Computed properties of Cd2Hg8SeS3Te6 (Pm)

Cd2Hg8SeS3Te6 was built from CdHg4Se2Te3 (R3m; itself made from HgTe by substitution) by replacing 75% of the Se by S in an ordered pattern.

Method
We optimised the atoms and lattice with plane-wave r2SCAN in VASP, keeping the symmetry. For comparison we relaxed it with PBEsol (VASP) and the machine-learned potential PET-MAD-S 1.6.

Computing times, on virtual CPUs of a shared AMD EPYC server
Method | k-points | One run
r2SCAN (VASP) | 5×3×1 | not given
r2SCAN (GPAW) | 5×3×1 | 23 min on 8 CPUs
PBEsol (VASP) | 5×3×1 | not given
HSE06 (VASP) | 3×2×1 | not given
PET-MAD-S 1.6 | n/a | under 1 s on 1 CPU
One run is the wall time to compute the 20-atom cell from scratch, at fixed geometry with those k-points, plus any analysis of its bands, orbitals and charges, which differs between methods.

The formation energy's elemental references include the S8 molecule.

Structure
The crystal is monoclinic (Pm). Its primitive cell in POSCAR format:
Cd2Hg8SeS3Te6
1.0
-2.2493 -3.8959 0
-6.7159 3.8774 -0.0113
2.2155 -1.2791 -18.3225
Se S Cd Te Hg
1 3 2 6 8
Direct
0 0.0479 0.1414
0.5 0.5447 0.1393
0.5 0.1536 0.9591
0 0.6521 0.9621
0 0.2061 0.607
0.5 0.7001 0.6087
0 0.8507 0.552
0.5 0.3494 0.5472
0.5 0.9426 0.3367
0 0.4504 0.3361
0 0.255 0.7609
0.5 0.752 0.7627
0 0.9997 0.9955
0.5 0.4964 0.9971
0.5 0.1069 0.8193
0 0.6069 0.8231
0 0.803 0.3988
0.5 0.2971 0.392
0.5 0.8814 0.1802
0 0.4043 0.1809

Cd has 4 Te at 2.80 to 2.82 Å.

Properties
Property | r2SCAN | PBEsol | PET-MAD-S 1.6
Formation energy (eV/atom) | −0.238 | −0.173 | −0.263
Volume per atom (Å³) | 31.97 | 31.11 | 31.94
Bulk modulus (GPa) | n/a | n/a | 41

It has no band gap in r2SCAN.

Stability
At 0 K, PET-MAD-S 1.6 finds no imaginary vibration in a supercell of 40 atoms.